Relaxed structures from a DFT study of Zn on Al's site in AlSb (F-43m)

They can include metastable forms, forms that only their symmetry keeps from distorting, and reference structures, such as a clean host or a free molecule. Many lattices were held, and may come from another functional.

A supercell with the defect (31 Al, 32 Sb and 1 Zn atoms, charge -1), relaxed in r2SCAN:
64
Lattice="0 12.3673 0 -12.3673 0 0 0 0 12.3673" pbc="T T T"
Al -6.186 0.003 0.001
Zn 0.001 0.002 0
Al -9.292 3.079 0.027
Al -12.366 6.185 -0.001
Al -6.184 6.184 -0.001
Al -3.078 9.293 0.028
Sb -10.845 1.526 1.522
Sb -4.626 1.544 1.544
Sb -7.729 4.64 1.545
Sb -1.543 4.624 1.541
Sb -10.824 7.744 1.545
Sb -4.639 7.728 1.544
Sb -7.742 10.827 1.546
Sb -1.523 10.845 1.522
Al -9.293 0.03 3.076
Al -12.34 3.077 3.076
Al -6.181 3.087 3.087
Al -9.281 6.188 3.086
Al -3.086 6.179 3.085
Al -6.187 9.281 3.086
Al -0.03 9.291 3.076
Al -3.077 12.338 3.075
Sb -7.729 1.544 4.64
Sb -1.543 1.54 4.623
Sb -10.823 4.639 4.639
Sb -4.636 4.635 4.636
Sb -7.731 7.73 4.637
Sb -1.546 7.728 4.64
Sb -10.825 10.822 4.624
Sb -4.639 10.822 4.639
Al -6.184 -0.001 6.184
Al 0.001 -0.001 6.184
Al -9.282 3.086 6.188
Al -3.086 3.085 6.179
Al -6.183 6.184 6.183
Al 0 6.184 6.183
Al -9.281 9.281 6.18
Al -3.086 9.282 6.188
Sb -10.825 1.543 7.744
Sb -4.639 1.544 7.728
Sb -7.731 4.636 7.731
Sb -1.545 4.639 7.728
Sb -10.823 7.728 7.728
Sb -4.636 7.731 7.732
Sb -7.729 10.823 7.729
Sb -1.544 10.826 7.745
Al -3.076 0.031 9.293
Al -6.187 3.087 9.28
Al -0.03 3.076 9.29
Al -9.28 6.181 9.28
Al -3.085 6.188 9.281
Al -12.339 9.292 9.291
Al -6.18 9.282 9.282
Al -9.291 12.34 9.293
Sb -7.743 1.546 10.825
Sb -1.523 1.526 10.848
Sb -10.825 4.625 10.821
Sb -4.639 4.64 10.822
Sb -7.729 7.729 10.823
Sb -1.544 7.745 10.826
Sb -10.845 10.844 10.846
Sb -4.627 10.828 10.826
Al -3.078 3.078 12.34
Al -9.29 9.293 12.341

A supercell with the defect (107 Al, 108 Sb and 1 Zn atoms, charge -1), relaxed in r2SCAN:
216
Lattice="0 18.5509 0 -18.5509 0 0 0 0 18.5509" pbc="T T T"
Al -12.38 0 0.001
Al -6.173 0 -0.001
Zn 0.001 0.002 0
Al -15.476 3.076 0.029
Al -9.276 3.09 0
Al -12.368 6.184 0.002
Al -15.464 9.276 -0.001
Al -9.275 9.276 0
Al -3.089 9.276 0
Al -6.183 12.368 0.002
Al -0.003 12.388 0.005
Al -9.276 15.461 0
Al -3.076 15.48 0.029
Sb -17.03 1.526 1.523
Sb -10.823 1.544 1.545
Sb -4.623 1.542 1.542
Sb -13.911 4.639 1.544
Sb -7.728 4.636 1.546
Sb -1.546 4.619 1.542
Sb -17.008 7.718 1.539
Sb -10.821 7.731 1.546
Sb -4.636 7.728 1.546
Sb -13.916 10.822 1.546
Sb -7.73 10.82 1.546
Sb -1.544 10.824 1.545
Sb -17.006 13.934 1.548
Sb -10.823 13.915 1.547
Sb -4.639 13.912 1.543
Sb -13.93 17.01 1.548
Sb -7.727 17.005 1.545
Sb -1.522 17.03 1.522
Al -15.478 0.033 3.075
Al -9.275 0 3.09
Al -18.523 3.076 3.075
Al -12.37 3.092 3.092
Al -6.174 3.083 3.083
Al -15.459 6.18 3.091
Al -9.274 6.182 3.09
Al -3.084 6.174 3.083
Al -18.549 9.272 3.086
Al -12.369 9.277 3.091
Al -6.182 9.275 3.09
Al -15.467 12.377 3.084
Al -9.276 12.369 3.091
Al -3.092 12.371 3.092
Al -12.377 15.468 3.084
Al -6.18 15.459 3.092
Al -0.03 15.479 3.076
Al -3.075 18.521 3.073
Sb -13.912 1.544 4.64
Sb -7.728 1.546 4.636
Sb -1.544 1.541 4.62
Sb -17.007 4.639 4.64
Sb -10.821 4.637 4.638
Sb -4.636 4.634 4.635
Sb -13.914 7.73 4.637
Sb -7.729 7.728 4.637
Sb -1.546 7.727 4.635
Sb -17.005 10.821 4.635
Sb -10.822 10.822 4.638
Sb -4.638 10.821 4.638
Sb -13.915 13.915 4.636
Sb -7.73 13.913 4.638
Sb -1.544 13.912 4.639
Sb -17.007 17.008 4.621
Sb -10.823 17.004 4.637
Sb -4.639 17.007 4.639
Al -12.367 0.002 6.183
Al 0 0 6.171
Al -15.459 3.093 6.181
Al -9.274 3.091 6.182
Al -3.083 3.082 6.173
Al -18.549 6.184 6.183
Al -12.368 6.183 6.182
Al -6.18 6.18 6.18
Al -15.46 9.276 6.182
Al -9.275 9.275 6.182
Al -3.09 9.274 6.181
Al -12.369 12.37 6.181
Al -6.183 12.368 6.183
Al -0.002 12.367 6.182
Al -15.467 15.468 6.173
Al -9.276 15.46 6.182
Al -3.092 15.459 6.18
Al -6.183 18.548 6.183
Sb -17.006 1.544 7.727
Sb -10.821 1.546 7.731
Sb -4.636 1.546 7.728
Sb -13.913 4.638 7.731
Sb -7.729 4.637 7.729
Sb -1.546 4.635 7.727
Sb -17.005 7.73 7.731
Sb -10.821 7.729 7.729
Sb -4.637 7.728 7.729
Sb -13.913 10.821 7.729
Sb -7.729 10.821 7.73
Sb -1.546 10.82 7.73
Sb -17.005 13.914 7.727
Sb -10.822 13.913 7.729
Sb -4.637 13.913 7.73
Sb -13.915 17.004 7.728
Sb -7.73 17.005 7.731
Sb -1.545 17.006 7.727
Al -15.461 0 9.276
Al -9.275 0 9.275
Al -3.09 0 9.275
Al -12.369 3.091 9.277
Al -6.182 3.091 9.274
Al 0 3.09 9.275
Al -15.46 6.182 9.277
Al -9.275 6.183 9.275
Al -3.09 6.182 9.274
Al -12.368 9.275 9.275
Al -6.182 9.275 9.275
Al 0 9.276 9.275
Al -15.46 12.369 9.274
Al -9.275 12.368 9.275
Al -3.09 12.37 9.276
Al -12.369 15.46 9.274
Al -6.182 15.46 9.276
Al 0.001 15.461 9.275
Sb -13.915 1.546 10.824
Sb -7.73 1.546 10.82
Sb -1.545 1.545 10.824
Sb -17.005 4.636 10.824
Sb -10.822 4.637 10.822
Sb -4.638 4.637 10.821
Sb -13.913 7.729 10.823
Sb -7.729 7.729 10.821
Sb -1.546 7.73 10.821
Sb -17.005 10.82 10.82
Sb -10.822 10.821 10.822
Sb -4.637 10.822 10.822
Sb -13.913 13.913 10.821
Sb -7.729 13.913 10.822
Sb -1.546 13.916 10.824
Sb -17.006 17.006 10.825
Sb -10.821 17.005 10.821
Sb -4.636 17.005 10.823
Al -6.183 0.002 12.367
Al -0.001 0 12.38
Al -15.469 3.082 12.379
Al -9.276 3.091 12.369
Al -3.092 3.093 12.37
Al -12.37 6.18 12.37
Al -6.183 6.183 12.367
Al -0.002 6.184 12.368
Al -15.46 9.275 12.369
Al -9.275 9.275 12.368
Al -3.09 9.277 12.369
Al -18.548 12.368 12.367
Al -12.368 12.368 12.368
Al -6.181 12.37 12.37
Al -15.458 15.459 12.371
Al -9.274 15.46 12.369
Al -3.084 15.468 12.378
Al -12.368 18.548 12.368
Sb -17.01 1.542 13.932
Sb -10.823 1.546 13.915
Sb -4.639 1.544 13.911
Sb -13.915 4.635 13.915
Sb -7.73 4.638 13.913
Sb -1.544 4.639 13.911
Sb -17.005 7.729 13.916
Sb -10.822 7.729 13.913
Sb -4.638 7.73 13.913
Sb -13.914 10.821 13.914
Sb -7.729 10.822 13.913
Sb -1.546 10.824 13.916
Sb -17.007 13.912 13.912
Sb -10.821 13.913 13.914
Sb -4.636 13.916 13.916
Sb -13.912 17.008 13.913
Sb -7.728 17.005 13.915
Sb -1.546 17.009 13.932
Al -9.276 0 15.461
Al -3.074 0.033 15.478
Al -12.378 3.083 15.468
Al -6.18 3.093 15.458
Al -0.032 3.074 15.476
Al -15.467 6.175 15.466
Al -9.276 6.182 15.46
Al -3.092 6.181 15.458
Al -18.549 9.28 15.464
Al -12.369 9.274 15.46
Al -6.182 9.277 15.46
Al -15.459 12.372 15.46
Al -9.274 12.369 15.46
Al -3.083 12.379 15.468
Al -18.521 15.478 15.475
Al -12.37 15.46 15.459
Al -6.174 15.468 15.468
Al -15.477 18.521 15.479
Sb -13.93 1.543 17.01
Sb -7.728 1.545 17.006
Sb -1.524 1.525 17.032
Sb -17.006 4.618 17.003
Sb -10.824 4.636 17.005
Sb -4.64 4.64 17.007
Sb -13.916 7.728 17.005
Sb -7.731 7.731 17.005
Sb -1.545 7.727 17.005
Sb -17.009 10.833 17.012
Sb -10.821 10.82 17.005
Sb -4.636 10.823 17.005
Sb -13.911 13.913 17.008
Sb -7.728 13.915 17.005
Sb -1.546 13.934 17.008
Sb -17.029 17.027 17.031
Sb -10.824 17.006 17.007
Sb -4.623 17.01 17.007
Al -3.078 3.075 18.521
Al -6.184 6.184 18.548
Al -0.003 6.165 18.545
Al -12.368 12.367 18.548
Al -15.474 15.478 18.524

A supercell with the defect (31 Al, 32 Sb and 1 Zn atoms, charge -1), relaxed in HSE06 with r2SCAN's correction to the forces for the k-mesh:
64
Lattice="0 12.3073 0 -12.3073 0 0 0 0 12.3073" pbc="T T T"
Al -6.152 0.001 -0.001
Al -9.241 3.066 0.028
Al -12.305 6.154 0
Al -6.154 6.155 0
Al -3.063 9.243 0.028
Sb -10.783 1.524 1.523
Sb -4.604 1.537 1.537
Sb -7.687 4.619 1.54
Sb -1.536 4.605 1.535
Sb -10.772 7.703 1.538
Sb -4.62 7.688 1.537
Sb -7.702 10.772 1.536
Sb -1.522 10.785 1.523
Al -9.243 0.028 3.063
Al -12.279 3.065 3.063
Al -6.151 3.07 3.073
Al -3.073 6.149 3.07
Al -9.235 6.158 3.073
Al -6.157 9.235 3.071
Al -0.029 9.243 3.065
Al -3.064 12.279 3.064
Sb -7.691 1.536 4.621
Sb -1.535 1.535 4.604
Sb -10.773 4.62 4.619
Sb -4.613 4.61 4.614
Sb -7.692 7.693 4.615
Sb -1.542 7.689 4.619
Sb -10.771 10.771 4.604
Sb -4.621 10.77 4.619
Al -12.305 0.001 6.153
Al -9.236 3.074 6.156
Al -3.071 3.07 6.15
Al -6.151 6.153 6.155
Al -0.002 6.156 6.152
Al -9.235 9.235 6.15
Al -3.073 9.237 6.157
Al -6.156 12.306 6.155
Sb -10.771 1.538 7.703
Sb -4.62 1.535 7.689
Sb -7.695 4.615 7.695
Sb -1.539 4.62 7.687
Sb -10.773 7.69 7.688
Sb -4.614 7.695 7.697
Sb -7.691 10.769 7.692
Sb -1.536 10.772 7.702
Al -3.063 0.028 9.243
Al -6.156 3.073 9.234
Al -0.028 3.067 9.242
Al -9.237 6.153 9.235
Al -3.071 6.158 9.236
Al -12.28 9.245 9.243
Al -6.152 9.235 9.238
Al -9.243 12.282 9.244
Sb -7.702 1.537 10.772
Sb -1.524 1.525 10.783
Sb -10.77 4.605 10.771
Sb -4.62 4.62 10.77
Sb -7.693 7.689 10.774
Sb -1.535 7.703 10.772
Sb -10.785 10.786 10.785
Sb -4.604 10.77 10.772
Zn 0.001 0.005 12.306
Al -3.064 3.065 12.279
Al -9.245 9.246 12.282

A supercell with the defect (31 Al, 32 Sb and 1 Zn atoms, charge -1), relaxed in PBEsol with r2SCAN's correction to the forces for the k-mesh:
64
Lattice="0 12.3379 0 -12.3379 0 0 0 0 12.3379" pbc="T T T"
Al -6.169 0 0
Zn 0 0 0
Al -9.27 3.068 0.029
Al -6.169 6.169 0
Al 0 6.169 0
Al -3.068 9.27 0.029
Sb -10.826 1.512 1.512
Sb -4.613 1.539 1.539
Sb -7.709 4.629 1.539
Sb -1.539 4.613 1.539
Sb -10.799 7.725 1.539
Sb -4.629 7.709 1.539
Sb -7.725 10.799 1.539
Sb -1.512 10.826 1.512
Al -9.27 0.029 3.068
Al -12.308 3.068 3.068
Al -6.166 3.078 3.078
Al -9.26 6.172 3.078
Al -3.078 6.166 3.078
Al -6.172 9.26 3.078
Al -0.029 9.27 3.068
Al -3.068 12.309 3.068
Sb -7.709 1.539 4.629
Sb -1.539 1.539 4.613
Sb -10.799 4.629 4.629
Sb -4.623 4.623 4.623
Sb -7.715 7.715 4.623
Sb -1.539 7.709 4.629
Sb -10.799 10.799 4.613
Sb -4.629 10.799 4.629
Al -6.169 0 6.169
Al 0 0 6.169
Al -9.26 3.078 6.172
Al -3.078 3.078 6.166
Al -6.169 6.169 6.169
Al 0 6.169 6.169
Al -9.26 9.26 6.166
Al -3.078 9.26 6.172
Sb -10.799 1.539 7.725
Sb -4.629 1.539 7.709
Sb -7.715 4.623 7.715
Sb -1.539 4.629 7.709
Sb -10.799 7.709 7.709
Sb -4.623 7.715 7.715
Sb -7.709 10.799 7.709
Sb -1.539 10.799 7.725
Al -3.068 0.029 9.27
Al -6.172 3.078 9.26
Al -0.029 3.068 9.27
Al -9.26 6.166 9.26
Al -3.078 6.172 9.26
Al -12.308 9.27 9.27
Al -6.166 9.26 9.26
Al -9.27 12.309 9.27
Sb -7.725 1.539 10.799
Sb -1.512 1.512 10.826
Sb -10.799 4.613 10.799
Sb -4.629 4.629 10.799
Sb -7.709 7.709 10.799
Sb -1.539 7.725 10.799
Sb -10.826 10.826 10.826
Sb -4.613 10.799 10.799
Al -3.068 3.068 12.308
Al -9.27 9.27 12.308
